Relaxed structures: InGa5P5As

The amount of Ti in InGa5P5As was varied, by putting it in place of one Ga atom (site 4 of 5) in cells of 48 and 12 atoms. In each cell the atoms and the lattice relaxed.

Ti substituting for Ga (site 4 of 5) in InGa5P5As (P3m1), 5% Ti, spin-polarized, relaxed in PBE:
{"group": "P3m1", "cell": {"a": 7.96, "c": 19.525}, "sites": [["As", "1a", 0, 0, 0.6211], ["As", "3d", 0, 0.5, 0.6198], ["Ga", "1a", 0, 0, 0.0078], ["Ga", "1b", "1/3", "2/3", 0.331], ["Ga", "1c", "2/3", "1/3", 0.1685], ["Ga", "1c", "2/3", "1/3", 0.6639], ["Ga", "3d", 0.1667, 0.3333, 0.1693], ["Ga", "3d", 0.1676, 0.3351, 0.665], ["Ga", "3d", 0.3342, 0.1671, 0.3301], ["Ga", "3d", 0.5001, 0.0002, 0.0078], ["Ga", "3d", 0.5001, 0.0003, 0.4922], ["In", "1b", "1/3", "2/3", 0.8375], ["In", "3d", 0.3337, 0.1669, 0.8367], ["P", "1a", 0, 0, 0.1301], ["P", "1b", "1/3", "2/3", 0.4533], ["P", "1b", "1/3", "2/3", 0.9689], ["P", "1c", "2/3", "1/3", 0.2906], ["P", "1c", "2/3", "1/3", 0.7854], ["P", "3d", 0.0002, 0.5001, 0.13], ["P", "3d", 0.1668, 0.3337, 0.2915], ["P", "3d", 0.167, 0.334, 0.7862], ["P", "3d", 0.3333, "1/6", 0.9685], ["P", "3d", 0.3349, 0.1674, 0.4527], ["Ti", "1a", 0, 0, 0.4928]]}

Ti substituting for Ga (site 4 of 5) in InGa5P5As (P3m1), 20% Ti, spin-polarized, relaxed in PBE:
12
Lattice="3.966 0 0 -1.983 3.4346 0 0 0 19.7854" pbc="T T T"
Ga 0 0 0.161
P 0 0 2.554
Ga 0 2.29 3.319
P 0 2.29 5.708
Ga 1.983 1.145 6.478
P 1.983 1.145 8.892
Ti 0 0 9.75
As 0 0 12.293
Ga 0 2.29 13.227
P 0 2.29 15.602
In 1.983 1.145 16.603
P 1.983 1.145 19.18
